Relaxed structures: YAu2Si2

In YAu2Si2, every Au atom was replaced by Co or Ag. Each began in the structure of YAu2Si2, and the atoms and the lattice relaxed within its symmetry.

YAu2Si2 (I4/mmm), relaxed in vdW-DF3-opt1 (Quantum ESPRESSO):
{"group": "I4/mmm", "cell": {"a": 4.237, "c": 10.169}, "sites": [["Au", "4d", 0, 0.5, 0.25], ["Si", "4e", 0, 0, 0.3876], ["Y", "2a", 0, 0, 0]]}

YAu2Si2 (I4/mmm), relaxed in WC (GPAW):
{"group": "I4/mmm", "cell": {"a": 4.234, "c": 10.153}, "sites": [["Au", "4d", 0, 0.5, 0.25], ["Si", "4e", 0, 0, 0.3875], ["Y", "2a", 0, 0, 0]]}

YCo2Si2 (I4/mmm), relaxed in WC (GPAW):
{"group": "I4/mmm", "cell": {"a": 3.845, "c": 9.69}, "sites": [["Co", "4d", 0, 0.5, 0.25], ["Si", "4e", 0, 0, 0.3718], ["Y", "2a", 0, 0, 0]]}

YAg2Si2 (I4/mmm), relaxed in vdW-DF3-opt1 (Quantum ESPRESSO):
{"group": "I4/mmm", "cell": {"a": 4.121, "c": 10.665}, "sites": [["Ag", "4d", 0, 0.5, 0.25], ["Si", "4e", 0, 0, 0.3929], ["Y", "2a", 0, 0, 0]]}

YAg2Si2 (I4/mmm), relaxed in WC (GPAW):
{"group": "I4/mmm", "cell": {"a": 4.11, "c": 10.636}, "sites": [["Ag", "4d", 0, 0.5, 0.25], ["Si", "4e", 0, 0, 0.3927], ["Y", "2a", 0, 0, 0]]}

YCo2Si2 (I4/mmm), held on the lattice of YAu2Si2, spin-polarized, relaxed in r2SCAN (our DFT code):
{"group": "I4/mmm", "cell": {"a": 4.245, "c": 10.195}, "sites": [["Co", "4d", 0, 0.5, 0.25], ["Si", "4e", 0, 0, 0.349], ["Y", "2a", 0, 0, 0]]}

YCo2Si2 (I4/mmm), held on the lattice of YAu2Si2, spin-polarized, relaxed in PBEsol (our DFT code):
{"group": "I4/mmm", "cell": {"a": 4.21, "c": 10.155}, "sites": [["Co", "4d", 0, 0.5, 0.25], ["Si", "4e", 0, 0, 0.3546], ["Y", "2a", 0, 0, 0]]}

YCo2Si2 (I4/mmm), held on the lattice of YAu2Si2, spin-polarized, relaxed in WC (GPAW):
{"group": "I4/mmm", "cell": {"a": 4.234, "c": 10.153}, "sites": [["Co", "4d", 0, 0.5, 0.25], ["Si", "4e", 0, 0, 0.3546], ["Y", "2a", 0, 0, 0]]}
